Monoclinic Zn2Cd4Te5Se from first principles

This crystal was derived from CdSe (R3m) by replacing 83.3% of the Se by Te in an ordered pattern, then replacing 33.3% of the Cd by Zn in an ordered pattern.

How was it computed?
Structure relaxed by HSE06 in our DFT code. Also run on that structure: G0W0@HSE06 (VASP).

Computing times, on virtual CPUs of a shared AMD EPYC server
Method | k-points | One run
HSE06 (our DFT code) | 3×2×3 | 2.5 min on 2 CPUs
r2SCAN (our DFT code) | 5×3×5 | 2.4 min on 2 CPUs
HLE17 (VASP) | 5×3×5 | not given
GLLB-SC (GPAW) | 5×3×5 | not given
G0W0@HSE06 (VASP) | 2×1×2 | not given
evGW0@r2SCAN (VASP) | 2×1×2 | not given
One run is the wall time to compute the 12-atom cell from scratch, at fixed geometry with those k-points, plus any analysis of its bands, orbitals and charges, which differs between methods. Semilocal runs correct the energies, forces and stresses of HSE06 (our DFT code) for a coarse k-mesh, and a single run's time leaves them out.

The G0W0@HSE06 gap is rough, as its basis and k-mesh aren't fully converged. Spin-orbit coupling is left out of the properties listed below, though the crystal holds Te. The HSE06 k-mesh is coarse, which can put its gap about 0.1 eV off.

What does the calculation predict?
Property | Method and value
Band gap (eV) | HSE06 gives 1.54, G0W0@HSE06 gives 1.80
Formation energy (eV/atom) | HSE06 gives −0.621
Volume per atom (Å³) | HSE06 gives 32.04

In HSE06 the gap is direct in this ordered cell. The self-consistent evGW0@r2SCAN in the program VASP gives a band gap of 1.71 eV. Local-orbital WC in the program GPAW disagrees on the band gap, giving 0.55 eV. BLYP in the program VASP disagrees on the band gap, giving 0.58 eV.

What is known of its stability?
At 0 K, HSE06 finds no imaginary vibration at the zone centre. Its HSE06 energy of mixing from Cd6Te5Se and Zn6Te5Se in the Cm structure is +7 meV/atom.

Where are the atoms?
data_Zn2Cd4Te5Se
_symmetry_space_group_name_H-M 'Cm'
_symmetry_Int_Tables_number 8
_cell_length_a 22.172
_cell_length_b 4.486
_cell_length_c 7.786
_cell_angle_alpha 90
_cell_angle_beta 96.78
_cell_angle_gamma 90
loop_
_atom_site_label
_atom_site_fract_x
_atom_site_fract_y
_atom_site_fract_z
Te1 0.8706 0 0.9483
Te2 0.377 0 0.4664
Te3 0.5429 0 0.8487
Se1 0.0467 0 0.3503
Te4 0.2124 0 0.7186
Te5 0.7004 0 0.2504
Cd1 0.0001 0 0.0148
Cd2 0.5058 0 0.4901
Cd3 0.6706 0 0.8885
Zn1 0.16 0 0.3883
Cd4 0.8286 0 0.2797
Zn2 0.3345 0 0.7723